Relaxed structures: Ge11Si

One point defect at a time was put into Ge11Si: Si vacancy; Ge vacancy (site 3 of 11). The perfect cell has 48 atoms. Its lattice was held, and the atoms relaxed.

A neutral Si vacancy in Ge11Si (Pm), 48-atom cell, relaxed in r2SCAN:
47
Lattice="-6.9155 -8.0016 -0.004 -6.9155 8.0016 -0.004 6.9098 0 -9.7784" pbc="T T T"
Ge -0.009 -3.993 -9.768
Ge -0.009 -0.008 -9.768
Ge -6.93 -0.018 -9.745
Ge -0.015 4.018 -9.741
Ge -0.024 -4.004 -7.321
Ge -3.475 -2 -7.343
Ge -6.977 -0.045 -7.261
Ge -0.024 0.004 -7.321
Ge -3.464 1.993 -7.348
Ge 3.451 2.008 -7.343
Ge -0.061 4.046 -7.257
Ge -3.47 6.001 -7.319
Ge -1.167 -5.995 -6.474
Ge -4.641 -4.002 -6.52
Ge -1.17 -2 -6.484
Ge -4.641 0.001 -6.52
Ge 2.285 0 -6.521
Ge -1.167 1.994 -6.474
Ge -4.63 4.001 -6.525
Ge -1.24 6.001 -6.237
Ge -4.673 -3.96 -4.066
Si -1.138 -2 -4.077
Ge -4.673 -0.041 -4.066
Ge 2.403 -0.016 -4.07
Si -8.065 2.014 -4.077
Si -1.15 1.987 -4.073
Ge -4.512 4.016 -4.074
Ge -9.009 -0.131 -3.416
Ge -2.094 4.132 -3.412
Ge -5.773 -6.027 -3.276
Ge -2.305 -3.981 -3.285
Ge -6.029 -2 -3.292
Ge -2.305 -0.019 -3.285
Ge -5.773 2.026 -3.276
Ge -5.755 6.001 -3.284
Ge -9.185 -3.977 -0.925
Ge -9.185 -0.023 -0.925
Ge -5.768 -6.008 -0.811
Ge -5.775 -2 -0.834
Ge -2.3 0.003 -0.833
Ge -5.768 2.007 -0.811
Ge -9.215 3.998 -0.837
Ge -5.758 6.001 -0.817
Ge -10.343 -2 -0.033
Ge -3.44 -2 -0.013
Ge -10.36 1.977 -0.04
Ge -3.444 2.024 -0.036

A neutral Si vacancy in Ge11Si (Pm), 48-atom cell, relaxed in PBEsol:
47
Lattice="-6.9125 -8.0047 -0.006 -6.9125 8.0047 -0.006 6.904 0 -9.7741" pbc="T T T"
Ge -0.01 -3.982 -9.775
Ge -0.01 -0.02 -9.775
Ge -6.928 -0.02 -9.74
Ge -0.016 4.022 -9.734
Ge -3.454 -6.001 -7.346
Ge -0.012 -4.004 -7.32
Ge -3.477 -2.001 -7.342
Ge -6.986 -0.082 -7.261
Ge -0.012 0.002 -7.32
Ge -3.454 1.999 -7.346
Ge -0.073 4.085 -7.255
Ge -3.387 6.004 -7.294
Ge -1.141 -6.014 -6.468
Ge -4.638 -4.012 -6.523
Ge -1.166 -2.001 -6.478
Ge -4.638 0.009 -6.523
Ge 2.312 -0.014 -6.509
Ge -1.141 2.012 -6.468
Ge -4.6 4.016 -6.515
Ge -1.168 6.004 -6.024
Ge -4.69 -3.937 -4.065
Si -1.144 -2.001 -4.07
Ge -4.69 -0.065 -4.065
Ge 2.412 -0.009 -4.051
Si -8.089 1.963 -4.061
Si -1.176 2.04 -4.055
Ge -4.5 4.012 -4.058
Ge -6.197 -2.001 -3.423
Ge -8.984 -0.239 -3.429
Ge -2.071 4.241 -3.423
Ge -5.777 -6.01 -3.29
Ge -2.319 -3.999 -3.3
Ge -2.319 -0.003 -3.3
Ge -5.777 2.008 -3.29
Ge -5.758 6.004 -3.293
Ge -9.193 -3.985 -0.939
Ge -5.788 -2.001 -0.923
Ge -9.193 -0.018 -0.939
Ge -5.778 -6.008 -0.816
Ge -2.306 -0.002 -0.841
Ge -5.778 2.006 -0.816
Ge -9.218 4.005 -0.847
Ge -5.755 6.004 -0.825
Ge -10.333 -2.001 -0.031
Ge -3.457 -2.001 -0.006
Ge -10.352 1.98 -0.042
Ge -3.44 2.023 -0.036

A neutral Ge vacancy (site 3 of 11) in Ge11Si (Pm), 48-atom cell, relaxed in r2SCAN:
47
Lattice="-6.9155 -8.0016 -0.004 -6.9155 8.0016 -0.004 6.9098 0 -9.7784" pbc="T T T"
Ge -0.094 -3.973 -9.769
Ge -6.867 -0.038 -9.78
Ge -0.094 -0.028 -9.769
Ge 0.048 4.039 -9.776
Ge -3.42 -2 -7.535
Ge -3.455 -5.99 -7.351
Ge -3.455 1.989 -7.351
Ge -0.01 -3.995 -7.318
Ge -6.908 0.007 -7.326
Ge -0.01 -0.006 -7.318
Ge 0.008 3.994 -7.322
Ge -3.448 6.001 -7.338
Ge -4.581 -3.959 -6.559
Ge -4.581 -0.042 -6.559
Ge -1.159 -6.005 -6.476
Ge -1.17 -2 -6.493
Ge 2.306 0.008 -6.535
Ge -1.159 2.005 -6.476
Ge -4.609 3.992 -6.539
Ge -1.14 6.001 -6.493
Ge -4.609 -3.989 -4.087
Si -8.082 -2 -4.088
Si -1.161 -2 -4.066
Ge -4.609 -0.011 -4.087
Ge 2.305 -0.007 -4.085
Si -8.075 1.98 -4.062
Si -1.16 2.021 -4.058
Ge -4.61 4.008 -4.089
Ge -5.795 -6.001 -3.277
Ge -2.272 -4.007 -3.29
Ge -5.802 -2 -3.272
Ge -2.272 0.006 -3.29
Ge -5.795 2 -3.277
Ge -5.783 6.001 -3.253
Ge -9.21 -0.029 -3.245
Ge -2.294 4.03 -3.241
Ge -5.794 -5.985 -0.813
Ge -9.371 -3.736 -0.758
Ge -5.785 -2 -0.805
Ge -9.371 -0.265 -0.758
Ge -2.267 0.016 -0.835
Ge -5.794 1.984 -0.813
Ge -9.182 3.985 -0.839
Ge -5.532 6.001 -0.781
Ge -3.459 -2 -0.01
Ge -10.363 1.925 -0.027
Ge -3.447 2.076 -0.023

A neutral Ge vacancy (site 3 of 11) in Ge11Si (Pm), 48-atom cell, relaxed in PBEsol:
47
Lattice="-6.9125 -8.0047 -0.006 -6.9125 8.0047 -0.006 6.904 0 -9.7741" pbc="T T T"
Ge -3.45 -2.001 -7.692
Ge -3.471 1.983 -7.358
Ge 3.441 2.019 -7.352
Ge -0.032 -3.991 -7.326
Ge -6.906 0.013 -7.328
Ge -0.032 -0.011 -7.326
Ge 0.007 3.989 -7.322
Ge -3.449 6.004 -7.345
Ge -4.565 -3.935 -6.569
Ge -4.565 -0.068 -6.569
Ge -1.163 -6.008 -6.47
Ge -1.212 -2.001 -6.504
Ge 2.298 0.006 -6.533
Ge -1.163 2.005 -6.47
Ge -4.614 3.997 -6.539
Ge -1.134 6.004 -6.49
Ge -4.608 -3.985 -4.094
Si -8.089 -2.001 -4.087
Si -1.15 -2.001 -4.064
Ge -4.608 -0.018 -4.094
Ge 2.304 -0.018 -4.076
Si -8.08 1.974 -4.055
Ge -4.609 4.02 -4.082
Si -1.167 2.028 -4.049
Ge -5.784 -6.004 -3.284
Ge -2.265 -4.006 -3.286
Ge -5.805 -2.001 -3.269
Ge -2.265 0.004 -3.286
Ge -5.784 2.002 -3.284
Ge -9.201 -0.029 -3.219
Ge -2.289 4.032 -3.213
Ge -5.769 6.004 -3.195
Ge -5.793 -5.987 -0.811
Ge -5.797 -2.001 -0.8
Ge -2.247 0.023 -0.826
Ge -5.793 1.985 -0.811
Ge -9.16 3.979 -0.832
Ge -9.442 -3.624 -0.726
Ge -9.442 -0.378 -0.726
Ge -5.347 6.004 -0.692
Ge -7.043 -3.98 -0.012
Ge -3.456 -2.001 -0.022
Ge -13.739 -0.061 -0.013
Ge -7.043 -0.023 -0.012
Ge -10.341 1.902 -0.048
Ge -3.429 2.101 -0.042
Ge -6.826 4.064 -0.007
